Crystal record: Na2N2F (C2/m)

This crystal was derived from K2N2F (C2/m) by replacing K by Na.

The geometry is from r2SCAN (VASP, 520 eV cutoff) under symmetry constraints. Values from PBEsol (VASP) and the machine-learned potential PET-MAD-S 1.6 follow a separate relaxation.

Computing times, on virtual CPUs of a shared Intel Xeon server
Method | k-points | One run
r2SCAN (VASP) | 13×13×6 | 3.5 min on 4 CPUs
PBEsol (VASP) | 13×13×6 | 4 min on 1 CPU
PET-MAD-S 1.6 | n/a | under 1 s on 1 CPU
One run is the wall time to compute the 5-atom cell from scratch, at fixed geometry with those k-points, plus any analysis of its bands, orbitals and charges, which differs between methods.

Optical values are for the mean permittivity over polarisations, from direct transitions, broadened by 0.1 eV or more, and lack excitons, local fields and phonons. They have a k-mesh of their own (22×22×10), which can leave them a few per cent off. Free electrons have Gaussian fillings of 0.2 eV here, and an assumed damping of 0.1 eV. In tests on known metals, the reflectance of orange or red light was typically 5 points off, but up to 30 in coloured ones such as copper and gold. A good reflector's index mostly follows from the damping, and can be several times off. In tests on known crystals, the index and extinction at 193 nm were typically 0.1 off, and at times 0.6. The density of states is a broadened average over interpolated bands, and can be 20% or more from the value at the Fermi level itself.

The crystal is monoclinic (C2/m). Its primitive cell in extended XYZ format, in Å:
5
Lattice="3.0272 -1.6428 -0.0355 3.0272 1.6428 -0.0355 -2.6119 0 6.2688" pbc="T T T"
N 1.271 0 3.482
N 2.171 0 2.716
F 0 0 0
Na -0.566 0 4.952
Na 4.008 0 1.246

Property | r2SCAN | PBEsol | PET-MAD-S 1.6
Formation energy (eV/atom) | −1.235 | −1.114 | −1.234
Volume per atom (Å³) | 12.41 | 12.67 | 12.46
Reflectance at 589 nm (%) | 84.1 | 32.2 | n/a
Refractive index at 589 nm | 0.06 | 0.42 | n/a
Extinction coefficient at 193 nm | 0.08 | 0.21 | n/a
Bulk modulus (GPa) | n/a | n/a | 42
Density of states at E_F (states/eV per atom) | 0.34 | 0.35 | n/a

It has no band gap in r2SCAN, and the states at the Fermi level are mainly N p. The hybrid HSE06 in the program VASP has no result, as it failed a test of convergence.

At 0 K, PET-MAD-S 1.6 finds no imaginary vibration in a supercell of 20 atoms.